Relaxed structures: AlBCS

In AlBCS, every S atom was replaced by Se or Te. Each began in the structure of AlBCS, and the atoms and the lattice relaxed within its symmetry.

AlBCSe (P3m1), held on the lattice of AlBCS, relaxed in rVV10:
{"group": "P3m1", "cell": {"a": 2.898, "c": 6.748}, "sites": [["Al", "1c", "2/3", "1/3", 0.8238], ["B", "1b", "1/3", "2/3", 0.0738], ["C", "1a", 0, 0, 0.0704], ["Se", "1a", 0, 0, 0.532]]}
